Relaxed structures: Pb3Se2Te

In strained Pb3Se2Te, one Te atom in 4 was replaced by Sb or Bi. All runs used one cell of 24 atoms, in which the atoms and the lattice normal to the strained plane relaxed.

Pb3Se2Te (P-3m1), under -1.5% of biaxial strain in the (0001) plane ({111} on the underlying cubic axes), relaxed in PBEsol (VASP):
{"group": "P-3m1", "cell": {"a": 4.324, "c": 10.961}, "sites": [["Pb", "1b", 0, 0, 0.5], ["Pb", "2d", "1/3", "2/3", 0.8193], ["Se", "2d", "1/3", "2/3", 0.34], ["Te", "1a", 0, 0, 0]]}

Pb3Se2Te (P-3m1), under -1.5% of biaxial strain in the (0001) plane ({111} on the underlying cubic axes), relaxed in PBE (CP2K):
{"group": "P-3m1", "cell": {"a": 4.324, "c": 11.341}, "sites": [["Pb", "1b", 0, 0, 0.5], ["Pb", "2d", "1/3", "2/3", 0.8199], ["Se", "2d", "1/3", "2/3", 0.3398], ["Te", "1a", 0, 0, 0]]}

Sb substituting for Te in Pb3Se2Te (P-3m1), under -1.5% of biaxial strain in the (0001) plane ({111} on the underlying cubic axes), 1 in 4, relaxed in PBEsol (VASP):
{"group": "P-3m1", "cell": {"a": 8.649, "c": 10.911}, "sites": [["Pb", "1b", 0, 0, 0.5], ["Pb", "2d", "1/3", "2/3", 0.818], ["Pb", "3f", 0, 0.5, 0.5], ["Pb", "6i", 0.1636, 0.3272, 0.1764], ["Sb", "1a", 0, 0, 0], ["Se", "2d", "1/3", "2/3", 0.3409], ["Se", "6i", 0.1666, 0.3332, 0.6598], ["Te", "3e", 0, 0.5, 0]]}

Sb substituting for Te in Pb3Se2Te (P-3m1), under -1.5% of biaxial strain in the (0001) plane ({111} on the underlying cubic axes), 1 in 4, relaxed in PBE (CP2K):
{"group": "P-3m1", "cell": {"a": 8.649, "c": 11.298}, "sites": [["Pb", "1b", 0, 0, 0.5], ["Pb", "2d", "1/3", "2/3", 0.8183], ["Pb", "3f", 0, 0.5, 0.5], ["Pb", "6i", 0.1635, 0.3271, 0.1756], ["Sb", "1a", 0, 0, 0], ["Se", "2d", "1/3", "2/3", 0.341], ["Se", "6i", 0.1666, 0.3331, 0.6603], ["Te", "3e", 0, 0.5, 0]]}

Bi substituting for Te in Pb3Se2Te (P-3m1), under -1.5% of biaxial strain in the (0001) plane ({111} on the underlying cubic axes), 1 in 4, relaxed in PBEsol (VASP):
{"group": "P-3m1", "cell": {"a": 8.649, "c": 10.954}, "sites": [["Bi", "1a", 0, 0, 0], ["Pb", "1b", 0, 0, 0.5], ["Pb", "2d", "1/3", "2/3", 0.8185], ["Pb", "3f", 0, 0.5, 0.5], ["Pb", "6i", 0.1654, 0.3307, 0.1785], ["Se", "2d", "1/3", "2/3", 0.3421], ["Se", "6i", 0.1668, 0.3336, 0.6595], ["Te", "3e", 0, 0.5, 0]]}

Bi substituting for Te in Pb3Se2Te (P-3m1), under -1.5% of biaxial strain in the (0001) plane ({111} on the underlying cubic axes), 1 in 4, relaxed in PBE (CP2K):
{"group": "P-3m1", "cell": {"a": 8.649, "c": 11.349}, "sites": [["Bi", "1a", 0, 0, 0], ["Pb", "1b", 0, 0, 0.5], ["Pb", "2d", "1/3", "2/3", 0.8188], ["Pb", "3f", 0, 0.5, 0.5], ["Pb", "6i", 0.1652, 0.3304, 0.1779], ["Se", "2d", "1/3", "2/3", 0.3422], ["Se", "6i", 0.1667, 0.3335, 0.66], ["Te", "3e", 0, 0.5, 0]]}
